Orthorhombic RuCoNi3Al5 from first principles

The starting structure is that of NiAl (Pm-3m), with 1/5 of the Ni replaced by Co and 1/5 of the Ni replaced by Ru in one ordered arrangement.

The geometry is from PBE (VASP, 450 eV cutoff) under symmetry constraints. Single-point runs followed with r2SCAN+rVV10 (VASP). Values from the machine-learned potential PET-OMat-S follow a separate relaxation.

Computing times, on virtual CPUs of a shared server
Method | k-points | One run
PBE (VASP) | 10×7×7 | 4.3 min on 8 CPUs
r2SCAN+rVV10 (VASP) | 10×7×7 | 23 min on 8 CPUs
PET-OMat-S | n/a | under 1 s on 1 CPU
One run is the wall time to compute the 10-atom cell from scratch, at fixed geometry with those k-points, plus any analysis of its bands, orbitals and charges, which differs between methods.

Bulk RuCoNi3Al5 was computed with parallel spins. At its relaxed geometry under PBE, one antiparallel start ends about 40 meV per magnetic atom higher, and no other order was tried. The k-mesh alone can make changes of about 3% in the density of states, so its trend here is hardly resolved.

Method | Formation energy (eV/atom) | Spin moment per atom (μB) | Volume per atom (Å³) | Bulk modulus (GPa)
PBE | −0.659 | 0.09 | 12.35 | n/a
PET-OMat-S | −0.653 | n/a | 12.29 | 167
r2SCAN+rVV10 | n/a | 0.15 | n/a | n/a

It has no band gap in PBE, and the states at the Fermi level are mainly Ni d and Co d.

At 0 K, PET-OMat-S finds no imaginary vibration in a supercell of 80 atoms.

The crystal is orthorhombic (Amm2). Its primitive cell in JSON:
{"lattice_angstrom": [[0.0, 2.9739, 0.0], [4.0752, 0.0, 0.0], [-2.0376, 0.0, -10.1907]], "species": ["Al", "Al", "Al", "Al", "Al", "Co", "Ni", "Ni", "Ni", "Ru"], "fractional": [[0.5, 0.5004, 0.0008], [0.5, 0.8972, 0.7943], [0.5, 0.2989, 0.5978], [0.5, 0.702, 0.4041], [0.5, 0.1016, 0.2032], [0.0, 0.8003, 0.6006], [0.0, 0.3978, 0.7955], [0.0, 0.1998, 0.3995], [0.0, 0.6027, 0.2054], [0.0, 0.9993, 0.9987]]}